Relaxed structures: Ti5MoRh4

In Ti5MoRh4, every Ti atom was replaced by Al or Ge. Each began in the structure of Ti5MoRh4, and the atoms and the lattice relaxed within its symmetry.

Ti5MoRh4 (P4/mmm), relaxed in LDA (VASP):
{"group": "P4/mmm", "cell": {"a": 3.089, "c": 14.961}, "sites": [["Mo", "1d", 0.5, 0.5, 0.5], ["Rh", "2h", 0.5, 0.5, 0.0986], ["Rh", "2h", 0.5, 0.5, 0.2938], ["Ti", "1a", 0, 0, 0], ["Ti", "2g", 0, 0, 0.199], ["Ti", "2g", 0, 0, 0.4015]]}

Al5MoRh4 (P4/mmm), spin-polarized, unstable to distortion according to a learned potential, relaxed in PBEsol (our DFT code):
{"group": "P4/mmm", "cell": {"a": 2.958, "c": 15.41}, "sites": [["Al", "1a", 0, 0, 0], ["Al", "2g", 0, 0, 0.1943], ["Al", "2g", 0, 0, 0.3873], ["Mo", "1d", 0.5, 0.5, 0.5], ["Rh", "2h", 0.5, 0.5, 0.0967], ["Rh", "2h", 0.5, 0.5, 0.2905]]}

Al5MoRh4 (P4/mmm), spin-polarized, unstable to distortion according to a learned potential, relaxed in LDA (VASP) (doubtful):
{"group": "P4/mmm", "cell": {"a": 2.941, "c": 15.312}, "sites": [["Al", "1a", 0, 0, 0], ["Al", "2g", 0, 0, 0.1945], ["Al", "2g", 0, 0, 0.3877], ["Mo", "1d", 0.5, 0.5, 0.5], ["Rh", "2h", 0.5, 0.5, 0.0968], ["Rh", "2h", 0.5, 0.5, 0.2908]]}

Ge5MoRh4 (P4/mmm), relaxed in PBEsol (our DFT code):
{"group": "P4/mmm", "cell": {"a": 3.093, "c": 14.762}, "sites": [["Ge", "1a", 0, 0, 0], ["Ge", "2g", 0, 0, 0.1992], ["Ge", "2g", 0, 0, 0.401], ["Mo", "1d", 0.5, 0.5, 0.5], ["Rh", "2h", 0.5, 0.5, 0.0974], ["Rh", "2h", 0.5, 0.5, 0.2938]]}

Ge5MoRh4 (P4/mmm), relaxed in LDA (VASP):
{"group": "P4/mmm", "cell": {"a": 3.082, "c": 14.694}, "sites": [["Ge", "1a", 0, 0, 0], ["Ge", "2g", 0, 0, 0.1992], ["Ge", "2g", 0, 0, 0.4009], ["Mo", "1d", 0.5, 0.5, 0.5], ["Rh", "2h", 0.5, 0.5, 0.0973], ["Rh", "2h", 0.5, 0.5, 0.2937]]}

Ge5MoRh4 (P4/mmm), relaxed in HSE06 (our DFT code):
{"group": "P4/mmm", "cell": {"a": 3.101, "c": 14.697}, "sites": [["Ge", "1a", 0, 0, 0], ["Ge", "2g", 0, 0, 0.1992], ["Ge", "2g", 0, 0, 0.402], ["Mo", "1d", 0.5, 0.5, 0.5], ["Rh", "2h", 0.5, 0.5, 0.0972], ["Rh", "2h", 0.5, 0.5, 0.2929]]}

Al5MoRh4 (P4/mmm), held on the lattice of Ti5MoRh4, spin-polarized, relaxed in r2SCAN (our DFT code):
{"group": "P4/mmm", "cell": {"a": 3.131, "c": 15.225}, "sites": [["Al", "1a", 0, 0, 0], ["Al", "2g", 0, 0, 0.1955], ["Al", "2g", 0, 0, 0.3893], ["Mo", "1d", 0.5, 0.5, 0.5], ["Rh", "2h", 0.5, 0.5, 0.0971], ["Rh", "2h", 0.5, 0.5, 0.2916]]}

Al5MoRh4 (P4/mmm), held on the lattice of Ti5MoRh4, spin-polarized, relaxed in PBEsol (our DFT code):
{"group": "P4/mmm", "cell": {"a": 3.112, "c": 15.092}, "sites": [["Al", "1a", 0, 0, 0], ["Al", "2g", 0, 0, 0.1954], ["Al", "2g", 0, 0, 0.3894], ["Mo", "1d", 0.5, 0.5, 0.5], ["Rh", "2h", 0.5, 0.5, 0.0973], ["Rh", "2h", 0.5, 0.5, 0.2923]]}

Al5MoRh4 (P4/mmm), held on the lattice of Ti5MoRh4, spin-polarized, relaxed in LDA (VASP) (doubtful):
{"group": "P4/mmm", "cell": {"a": 3.089, "c": 14.962}, "sites": [["Al", "1a", 0, 0, 0], ["Al", "2g", 0, 0, 0.1959], ["Al", "2g", 0, 0, 0.3906], ["Mo", "1d", 0.5, 0.5, 0.5], ["Rh", "2h", 0.5, 0.5, 0.0975], ["Rh", "2h", 0.5, 0.5, 0.2929]]}
